Relaxed structures: AuSn

Films of AuSn with (10-10) faces were cut to different thicknesses. Each has the bulk's composition, and bare surfaces. The in-plane lattice was held at the bulk's, and all atoms relaxed.

The (10-10) surface of AuSn (P63/mmc), 3.8 Å film, relaxed in PBEsol (VASP):
4
Lattice="4.336 0 0 0 5.5384 0 0 0 15.503" pbc="T T F"
Sn 0 1.385 6.796
Au 2.168 0 7.752
Au 2.168 2.769 7.752
Sn 0 4.154 8.707

The (10-10) surface of AuSn (P63/mmc), 7.5 Å film, relaxed in PBEsol (VASP):
8
Lattice="4.336 0 0 0 5.5384 0 0 0 19.2576" pbc="T T F"
Sn 0 1.385 6.734
Au 2.168 2.77 7.817
Au 2.168 5.538 7.817
Sn 0 4.154 8.872
Sn 2.168 1.385 10.386
Au 0 0.001 11.441
Au 0 2.768 11.441
Sn 2.168 4.154 12.523

The (10-10) surface of AuSn (P63/mmc), 11.3 Å film, relaxed in PBEsol (VASP):
12
Lattice="4.336 0 0 0 5.5384 0 0 0 23.0121" pbc="T T F"
Sn 0 1.385 6.703
Au 2.168 2.777 7.831
Au 2.168 5.53 7.831
Sn 0 4.154 8.947
Sn 2.168 1.385 10.32
Au 0 0 11.506
Au 0 2.769 11.506
Sn 2.168 4.154 12.692
Sn 0 1.385 14.065
Au 2.168 0.008 15.181
Au 2.168 2.761 15.181
Sn 0 4.154 16.309

The (10-10) surface of AuSn (P63/mmc), 15.0 Å film, relaxed in PBEsol (VASP):
16
Lattice="4.336 0 0 0 5.5384 0 0 0 26.7666" pbc="T T F"
Sn 0 1.385 6.679
Au 2.168 2.777 7.82
Au 2.168 5.531 7.82
Sn 0 4.154 8.948
Sn 2.168 1.385 10.308
Au 0 2.779 11.506
Au 0 5.529 11.506
Sn 2.168 4.154 12.762
Sn 0 1.385 14.005
Au 2.168 0.01 15.26
Au 2.168 2.759 15.26
Sn 0 4.154 16.458
Sn 2.168 1.385 17.819
Au 0 0.008 18.947
Au 0 2.761 18.947
Sn 2.168 4.154 20.087
